Crystal record: Ta2NbRu2Cu (P4mm)

The starting structure is that of TaRu (P4/mmm), with 1/3 of the Ru replaced by Cu and 1/3 of the Ta replaced by Nb in one ordered arrangement.

The DFT code relaxed the cell in PBEsol, with the DFT code's soft PAW datasets, plane waves to 420 eV, Gaussian smearing of 0.1 eV. A copy was also relaxed with the hybrid HSE06.

Computing times, on virtual CPUs of a shared Intel Xeon server
Method | k-points | One run
PBEsol | 13×13×4 | 86 s on 1 CPU
r2SCAN | 13×13×4 | 2.4 min on 1 CPU
HSE06 | 11×11×3 | 94 s on 4 CPUs
One run is the wall time to compute the 6-atom cell from scratch, at fixed geometry with those k-points, plus any analysis of its bands, orbitals and charges, which differs between methods.

The plasma energy is the unscreened one, from the bands' slopes on the Fermi surface, which was sampled on a fine grid of its own, and not on the k-mesh. It is not the plasmon's energy, which is shifted by transitions between bands. Among metals that have been measured, Drude fits to optical data mostly come within 10% of such values for simple and noble metals. They are up to about 40% lower for transition metals and their compounds, and lower still for strongly correlated ones. The mean over directions is a root mean square, and can be far from the value in any one direction: here the values in the basal plane and along c differ by a factor of up to 2.2. Spin-orbit coupling can matter with Ta: in tests on metals with 5d elements, it lowered the plasma energy by 5% typically and 17% at most. The product ρλ of resistivity and mean free path follows from the Fermi surface alone, which was sampled on a fine grid of its own, and not on the k-mesh. It assumes one mean free path λ for all electrons, and gives neither ρ nor λ by itself. The smaller it is, the less resistivity a thin film's or wire's surfaces add. As a guide to real films it is rough: among metals that have been measured, fits to resistivity against thickness match it for some, and are larger for most, at times tenfold. The mean over directions is a harmonic one, and can be far from the value in any one direction: here the values in the basal plane and along c differ by a factor of up to 5.3. Spin-orbit coupling can matter with Ta: in tests on W and Pt, it raised ρλ by 10 to 25%. HSE06 tends to make a metal's bands too wide and its moments too large, so a GGA is often nearer to measurement.

The crystal is tetragonal (P4mm). Its primitive cell in fractional coordinates:
a, b, c = 3.023, 3.023, 10.058 Å; α, β, γ = 90°, 90°, 90°
Cu 0 0 0.9973
Nb 0.5 0.5 0.1675
Ru 0 0 0.3451
Ru 0 0 0.6581
Ta 0.5 0.5 0.5001
Ta 0.5 0.5 0.8319

Formation energy (eV/atom): PBEsol gives −0.122, HSE06 gives −0.249
Volume per atom (Å³): PBEsol gives 15.32, HSE06 gives 15.48
Drude plasma energy (mean over directions), in eV: PBEsol gives 4.71
Resistivity times mean free path, ρλ (mean over directions), in 10⁻¹⁶ Ω m²: PBEsol gives 10.4

It has no band gap in PBEsol, and the states at the Fermi level are mainly Ta d, Nb d and Ru d. It has none in HSE06 either.

At 0 K, PBEsol finds an imaginary vibration in a supercell of 192 atoms, which may only come from too few k-points.